Relaxed structures: Ge3SiO8

One point defect at a time was put into Ge3SiO8: O vacancy (site 2 of 4); F interstitial. The perfect cell has 24 atoms. Its lattice was held, and the atoms relaxed.

A neutral O vacancy (site 2 of 4) in Ge3SiO8 (P2), 24-atom cell, relaxed in PBE (Quantum ESPRESSO):
23
Lattice="-4.2481 0 -4.7578 4.3698 0 -4.7577 4.3089 -5.3309 0" pbc="T T T"
O 1.165 -2.033 -8.752
O 3.207 -3.265 -7.974
Ge 2.241 -1.836 -7.146
Ge 4.604 -4.301 -7.017
O 1.23 -3.297 -6.337
O 1.059 -0.671 -6.235
O -1.067 -2.023 -5.578
O 3.391 -4.795 -5.543
O 3.307 -2.067 -5.536
Ge 2.213 -3.53 -4.76
Ge 6.48 -3.518 -4.805
Si 0.046 -0.818 -4.766
Si 4.371 -0.807 -4.731
O 1.052 -4.774 -3.986
O 5.313 -4.797 -3.954
O 1.15 -2.02 -3.953
O -0.952 -0.632 -3.271
O 3.425 -0.554 -3.274
O 3.073 -3.295 -3.092
Ge 4.318 -4.536 -2.374
Ge 2.286 -1.648 -2.447
O 0.981 -0.678 -1.508
O 3.334 -4.806 -0.809

A neutral F interstitial in Ge3SiO8 (P2), 24-atom cell, spin-polarized, relaxed in PBE (Quantum ESPRESSO):
25
Lattice="-4.2481 0 -4.7578 4.3698 0 -4.7577 4.3089 -5.3309 0" pbc="T T T"
O 1.199 -2.06 -8.779
O 3.3 -3.182 -8.034
Ge 4.426 -4.507 -7.242
Ge 2.191 -1.808 -7.162
F 2.647 -4.909 -6.642
O 5.54 -3.261 -6.364
O 1.128 -3.19 -6.3
O 0.984 -0.581 -6.26
O 3.187 -2.051 -5.57
O -1.08 -1.9 -5.529
O 3.696 -4.541 -5.105
Ge 6.502 -3.494 -4.78
Si 4.329 -0.906 -4.828
Ge 2.159 -3.435 -4.714
Si 0.047 -0.825 -4.698
O 1.055 -4.776 -4.031
O 1.137 -1.974 -3.957
O 5.394 -4.792 -3.868
O 3.467 -0.735 -3.409
O -0.987 -0.615 -3.229
O 3.136 -3.224 -3.12
Ge 2.201 -1.722 -2.371
Ge 4.261 -4.488 -2.343
O 0.798 -0.734 -1.531
O 3.28 -4.765 -0.791
